Mn2Fe2Nb2O9 (P-3c1)

The starting structure is that of Mn2Zn2Nb2O9 (P3c1), with Zn replaced by Fe.

Method
VASP relaxed the atoms and the lattice in PBE+U, with PBE PAW potentials (O, Mn_pv, Fe_pv, Nb_pv), a 520 eV cutoff, Gaussian smearing of 0.05 eV, U = 3.9 eV on Mn d, U = 5.3 eV on Fe d and 5×5×2 k-points along the computed cell's own vectors. r2SCAN was run once at that geometry, with no U, from the same starting spins. The spins are collinear and spin–orbit coupling is left out, so no moment has an orbital part. An atom's moment is the part within a sphere round it, so the atoms' moments needn't add up to the cell's. In a test, such moments on V to Ni lay typically 0.2 to 0.4 μB from measured ordered moments. In a test, a search of spin orders like the one below ended with antiparallel spins for three in four known antiferromagnets, and with parallel ones for seven in eight ferromagnets.

Computing times, on virtual CPUs of a shared Intel Xeon server
Method | k-points | Work | Runs | Total CPU time
PBE+U (VASP) | 5×5×2 | 1 cell of 30 atoms, relaxed | 5 | 3.3 h
r2SCAN (VASP) | 5×5×2 | 1 cell of 30 atoms, fixed geometry | 1 | 2.8 h
A total includes any relaxation, mostly from another method's geometry, and further runs for band edges, spin states, other properties or references, whose cells and meshes can differ.

The PBE+U formation energy is against the pure elements, each relaxed by the same method but with no U on Mn or Fe. It includes the fitted corrections of Wang et al. (2021) that the Materials Project uses: −0.687 eV for each O, −1.668 eV for each Mn and −2.256 eV for each Fe. In a test on known compounds, such values lay typically 0.05 eV per atom from measured enthalpies, and over 0.18 in one case of ten. It doesn't show whether the crystal is stable against other compounds.

Structure
The crystal is trigonal (P-3c1). Its 30-atom cell in JSON:
{"lattice_angstrom": [[5.3198, 0.0, 0.0], [-2.6599, 4.6071, 0.0], [0.0, 0.0, 14.5498]], "species": ["O", "O", "O", "O", "O", "O", "O", "O", "O", "O", "O", "O", "O", "O", "O", "O", "O", "O", "Mn", "Mn", "Mn", "Mn", "Fe", "Fe", "Fe", "Fe", "Nb", "Nb", "Nb", "Nb"], "fractional": [[0.6889, 0.658, 0.5897], [0.0, 0.7126, 0.753], [0.658, 0.9691, 0.4163], [0.3111, 0.342, 0.4163], [0.9691, 0.3111, 0.5897], [0.7126, 0.7126, 0.253], [0.0309, 0.342, 0.9163], [0.342, 0.0309, 0.5897], [0.342, 0.3111, 0.0897], [0.0309, 0.6889, 0.4163], [0.658, 0.6889, 0.9163], [0.6889, 0.0309, 0.0897], [0.7126, 0.0, 0.753], [0.2874, 0.2874, 0.753], [0.2874, 0.0, 0.253], [0.9691, 0.658, 0.0897], [0.0, 0.2874, 0.253], [0.3111, 0.9691, 0.9163], [0.3333, 0.6667, 0.0221], [0.3333, 0.6667, 0.5221], [0.6667, 0.3333, 0.9839], [0.6667, 0.3333, 0.4839], [0.6667, 0.3333, 0.6973], [0.3333, 0.6667, 0.3087], [0.3333, 0.6667, 0.8087], [0.6667, 0.3333, 0.1973], [0.0, 0.0, 0.6471], [0.0, 0.0, 0.1471], [0.0, 0.0, 0.859], [0.0, 0.0, 0.359]]}

Spin moments in μB, in the same order of atoms:
PBE+U: 0.04 0.08 0.04 0.04 0.04 0.08 0.04 0.04 0.04 0.04 0.04 0.04 0.08 0.08 0.08 0.04 0.08 0.04 4.60 4.60 4.60 4.60 3.81 3.81 3.81 3.81 0.07 0.07 0.07 0.07
r2SCAN: 0.07 0.13 0.07 0.07 0.07 0.13 0.07 0.07 0.07 0.07 0.07 0.07 0.13 0.13 0.13 0.07 0.13 0.07 4.49 4.49 4.49 4.49 3.74 3.74 3.74 3.74 0.06 0.06 0.06 0.06

Results
Net spin moment of the 30-atom cell: PBE+U gives 36.00 μB, r2SCAN gives 36.00 μB
Formation energy: PBE+U gives −2.275 eV/atom
Volume: PBE+U gives 11.89 Å³ per atom

In PBE+U the state given has parallel spins, and a gap at the computed k-points. Its spins started with sizes of 5 μB on Mn, 5 μB on Fe and 0.6 μB on Nb. The crystal was first relaxed from a start with parallel spins, and two other patterns of signs were then tried at that geometry. The first state is the one given. The nearest other had antiparallel spins that cancel, and lay 29 meV per atom of Fe or Mn above it. An order that wasn't tried may lie lower. The relaxation kept the symmetry of the atoms and their starting spins. Any distortions of under 0.02 Å were then averaged out. The crystal started in the space group P3c1 and ended in P-3c1.